Computed properties of Ta4Mn3 (I4/mmm)

This crystal was modelled from Ta4Mo3 (I4/mmm) by replacing Mo by Mn.

How was it computed?
The geometry is from r2SCAN (VASP, 500 eV cutoff) under symmetry constraints. Values from PBEsol (VASP) and the machine-learned potential PET-OMat-S follow a separate relaxation.

Computing times, on virtual CPUs of a shared AMD EPYC server
Method | k-points | One run
r2SCAN (VASP) | 11×11×11 | 3.4 min on 6 CPUs
PBEsol (VASP) | 11×11×11 | 2 min on 4 CPUs
PET-OMat-S | n/a | under 1 s on 1 CPU
One run is the wall time to compute the 7-atom cell from scratch, at fixed geometry with those k-points, plus any analysis of its bands, orbitals and charges, which differs between methods.

The properties listed below are for a state with no moment on Mn. The formation energy's elemental references include antiferromagnetic fcc Mn. The density of states is a broadened average over interpolated bands, and can be 20% or more from the value at the Fermi level itself.

Where are the atoms?
Tetragonal, I4/mmm (No. 139), with a = 3.068 Å, c = 21.928 Å
Mn 2a (0, 0, 0), 4e (0, 0, 0.1389)
Ta 4e (0, 0, 0.2927), 4e (0, 0, 0.4309)

What is known of its stability?
At 0 K, PET-OMat-S finds no imaginary vibration in a supercell of 28 atoms.

What does the calculation predict?
Method | Formation energy (eV/atom) | Volume per atom (Å³) | Bulk modulus (GPa) | Density of states at E_F (states/eV per atom)
r2SCAN | −0.105 | 14.74 | n/a | 0.24
PBEsol | −0.238 | 14.43 | n/a | 0.28
PET-OMat-S | −0.247 | 14.93 | 225 | n/a

It has no band gap in r2SCAN, and the states at the Fermi level are mainly Mn d and Ta d.